Relaxed structures: La2O2S

In La2O2S, a fraction x of the S atoms was replaced by Se. Every composition used one cell of 10 atoms with 2 of these sites, and the atoms and the lattice relaxed.

La4O4SeS (C2/m), relaxed in PBE (Quantum ESPRESSO):
{"group": "C2/m", "cell": {"a": 15.832, "b": 4.087, "c": 7.079, "beta": 116.56}, "sites": [["La", "4i", 0.142, 0, 0.8066], ["La", "4i", 0.1424, 0.5, 0.3112], ["O", "4i", 0.1869, 0, 0.52], ["O", "4i", 0.187, 0.5, 0.0205], ["S", "2d", 0, 0.5, 0.5], ["Se", "2a", 0, 0, 0]]}
